Relaxed structures: Ru4Ni

Films of Ru4Ni with (010) faces were cut to different thicknesses. Each has the bulk's composition, and bare surfaces. The in-plane lattice was held at the bulk's, and all atoms relaxed.

The (010) surface of Ru4Ni (Immm), 3.7 Å film, relaxed in r2SCAN:
10
Lattice="13.1535 0 0 0 2.6693 0 0 0 14.8457" pbc="T T F"
Ru 1.251 1.335 6.631
Ru 3.946 1.335 6.614
Ni 6.577 1.335 6.567
Ru 9.208 1.335 6.614
Ru 11.902 1.335 6.631
Ru 2.631 0 8.232
Ru 5.325 0 8.215
Ru 7.828 0 8.215
Ru 10.523 0 8.232
Ni 0 0 8.279

The (010) surface of Ru4Ni (Immm), 5.5 Å film, relaxed in r2SCAN:
15
Lattice="13.1535 0 0 0 2.6693 0 0 0 16.6914" pbc="T T F"
Ru 1.226 1.335 6.536
Ru 11.928 1.335 6.536
Ru 3.922 1.335 6.551
Ru 9.232 1.335 6.551
Ni 6.577 1.335 6.692
Ni 0 0 8.346
Ru 2.595 0 8.346
Ru 5.18 0 8.346
Ru 7.973 0 8.346
Ru 10.558 0 8.346
Ni 6.577 1.335 9.999
Ru 3.922 1.335 10.14
Ru 9.232 1.335 10.14
Ru 1.226 1.335 10.155
Ru 11.928 1.335 10.155

The (010) surface of Ru4Ni (Immm), 7.4 Å film, relaxed in r2SCAN:
20
Lattice="13.1535 0 0 0 2.6693 0 0 0 18.537" pbc="T T F"
Ru 1.241 1.335 6.561
Ru 3.93 1.335 6.576
Ni 6.577 1.335 6.611
Ru 9.224 1.335 6.576
Ru 11.913 1.335 6.561
Ru 2.57 0 8.285
Ru 5.263 0 8.267
Ru 7.89 0 8.267
Ru 10.583 0 8.285
Ni 0 0 8.354
Ni 6.577 1.335 10.183
Ru 1.314 1.335 10.27
Ru 4.006 1.335 10.252
Ru 9.147 1.335 10.252
Ru 11.84 1.335 10.27
Ni 0 0 11.926
Ru 2.647 0 11.961
Ru 5.336 0 11.976
Ru 7.817 0 11.976
Ru 10.507 0 11.961
